Crystal record: Hg8Se2Te3S3 (Pm)

Hg8Se2Te3S3 was modelled from Zn4SeTe3 (R3m; itself made from ZnTe by substitution) by replacing 50% of the Te by S in an ordered pattern, then replacing Zn by Hg.

How was it computed?
Structure relaxed by PBE in the program VASP. Relaxed separately: the machine-learned potential MACE-MPA-0.

Computing times, on virtual CPUs of a shared server
Method | k-points | Work | Runs | Total CPU time
PBE (VASP) | 5×3×2 or 6×4×2 | 4 cells of 16 atoms, relaxed | 29 | 2.5 h
MACE-MPA-0 | n/a | 4 cells of 16 atoms, relaxed, some with phonons and elastic constants | 539 | 8.8 min
This crystal was computed as one of a series. A total includes any relaxation, mostly from another method's geometry, and further runs for band edges, spin states, other properties or references, whose cells and meshes can differ.

The formation energy's elemental references include the S8 molecule.

Where are the atoms?
The crystal is monoclinic (Pm). Its primitive cell in fractional coordinates:
a, b, c = 4.47, 7.732, 14.828 Å; α, β, γ = 100.18°, 90°, 90°
Hg 0.5 0.8921 0.1314
Hg 0 0.3546 0.1163
Hg 0 0.1072 0.3649
Hg 0.5 0.6473 0.3856
Hg 0 0.8779 0.621
Hg 0.5 0.3795 0.6317
Hg 0.5 0.1373 0.8717
Hg 0 0.6006 0.8761
Se 0.5 0.0629 0.6864
Se 0 0.5674 0.6893
S 0 0.0619 0.1861
S 0 0.8198 0.4399
S 0 0.3037 0.9349
Te 0.5 0.5616 0.1893
Te 0.5 0.311 0.4377
Te 0.5 0.8151 0.9378

What is known of its stability?
At 0 K, MACE-MPA-0 finds no imaginary vibration in a supercell of 32 atoms.

What does the calculation predict?
Property | Method and value
Formation energy (eV/atom) | PBE gives −0.136, MACE-MPA-0 gives −0.160
Volume per atom (Å³) | PBE gives 31.53, MACE-MPA-0 gives 31.80
Bulk modulus (GPa) | MACE-MPA-0 gives 39

It has no band gap in PBE. In GPAW, PBE gives a formation energy of −0.185 eV/atom. The force field Stillinger-Weber disagrees on the volume per atom, giving 28.85 Å³.